Computed properties of CoNiPt2 (P-6m2)

This crystal was modelled from CoNiCu2 (P-6m2; itself made from NiCu by substitution) by replacing Cu by Pt.

PBEsol: plane-wave DFT (our DFT code), gave the structure
HSE06: hybrid DFT (our DFT code), relaxed for itself
SevenNet-l3i5: machine-learned potential, relaxed for itself

Computing times, on virtual CPUs of a shared AMD EPYC server
Method | k-points | One run
PBEsol (our DFT code) | 18×18×2 | 1.8 min on 1 CPU
r2SCAN (VASP) | 18×18×2 | not given
HSE06 (our DFT code) | 15×15×2 | 80 s on 16 CPUs
SevenNet-l3i5 | n/a | under 1 s on 1 CPU
PBEsol+DMFT (w2dynamics) | 16×16×2 | not given
One run is the wall time to compute the 8-atom cell from scratch, at fixed geometry with those k-points, plus any analysis of its bands, orbitals and charges, which differs between methods. DMFT's k-points and times are for primitive cells, which can have fewer atoms, and one run covers its bands and all the iterations of its loop.

HSE06 tends to make a metal's bands too wide and its moments too large, so a GGA is often nearer to measurement. Bulk CoNiPt2 was computed with parallel spins. At its relaxed geometry under PBEsol, the lower of two antiparallel starts ends about 35 meV per magnetic atom higher, and no other order was tried.

Property | Method and value
Formation energy (eV/atom) | PBEsol gives −0.012, HSE06 gives −0.270, SevenNet-l3i5 gives −0.019
Spin moment per atom (μB) | PBEsol gives 0.82, HSE06 gives 1.00
Volume per atom (Å³) | PBEsol gives 13.08, HSE06 gives 14.00, SevenNet-l3i5 gives 13.56
Bulk modulus (GPa) | SevenNet-l3i5 gives 212

It has no band gap in PBEsol, and the states at the Fermi level are mainly Ni d, Pt d and Co d. It has none in HSE06 either. Dynamical mean-field theory (PBEsol+DMFT in w2dynamics; U = 7.3 eV and J = 0.88 eV on Co d; U = 8.5 eV and J = 0.93 eV on Ni d) describes the paramagnet at 600 K. Such results depend on U and J. The paramagnet is a metal whose quasiparticles are damped, so its mass enhancement is rough. It has a mass enhancement of 2.9 and unscreened d moments of up to 1.5 μB.

A sample of this composition has been made, with a cell that fits P4/mmm (Woolley et al., 1960).

At 0 K, SevenNet-l3i5 finds no imaginary vibration at the zone centre.

The crystal is hexagonal (P-6m2). Its primitive cell in JSON:
{"lattice_angstrom": [[2.6837, 0.0, 0.0], [-1.3419, 2.3242, 0.0], [0.0, 0.0, 16.7767]], "species": ["Co", "Co", "Ni", "Ni", "Pt", "Pt", "Pt", "Pt"], "fractional": [[0.6667, 0.3333, 0.8746], [0.6667, 0.3333, 0.1254], [0.6667, 0.3333, 0.6247], [0.6667, 0.3333, 0.3753], [0.0, 0.0, 0.7506], [0.0, 0.0, 0.0], [0.0, 0.0, 0.2494], [0.0, 0.0, 0.5]]}